Relaxed structures: Co

A uniaxial stress strained pure Co along [0001]. Positive strain is tensile. The atoms and the rest of the lattice relaxed, so that the only stress is the imposed one.

Co (P63/mmc), -1% uniaxial strain along [0001], spin-polarized, relaxed in PBEsol (VASP):
{"group": "P6_3/mmc", "cell": {"a": 2.459, "c": 3.923}, "sites": [["Co", "2c", "1/3", "2/3", 0.25]]}

Co (P63/mmc), +1% uniaxial strain along [0001], spin-polarized, relaxed in PBEsol (VASP):
{"group": "P6_3/mmc", "cell": {"a": 2.448, "c": 4.002}, "sites": [["Co", "2c", "1/3", "2/3", 0.25]]}

Co (P63/mmc), +2% uniaxial strain along [0001], spin-polarized, relaxed in PBEsol (VASP):
{"group": "P6_3/mmc", "cell": {"a": 2.444, "c": 4.042}, "sites": [["Co", "2c", "1/3", "2/3", 0.25]]}

Co (P63/mmc), +2% uniaxial strain along [0001], other dimensions held, spin-polarized, relaxed in PBEsol (VASP):
{"group": "P6_3/mmc", "cell": {"a": 2.453, "c": 4.042}, "sites": [["Co", "2c", "1/3", "2/3", 0.25]]}
